Relaxed structures: HfPtS4

Biaxial strain was applied to HfPtS4 in the (100) plane. Positive strain is tensile. Indices refer to the conventional cell of the ordered crystal (P2/m). On the hexagonal axes of the simpler crystal in which Hf and Pt aren't told apart, (100) is of the type {0001}. The atoms and the rest of the lattice relaxed, so that the only stress is the imposed one.

HfPtS4 (P2/m), -2% biaxial strain in the (100) plane, relaxed in PBE+D3(BJ) (GPAW):
{"group": "P2/m", "cell": {"a": 5.719, "b": 3.524, "c": 5.764, "beta": 92.43}, "sites": [["Hf", "1a", 0, 0, 0], ["Pt", "1f", 0, 0.5, 0.5], ["S", "2m", 0.2505, 0, 0.6506], ["S", "2n", 0.2668, 0.5, 0.1808]]}
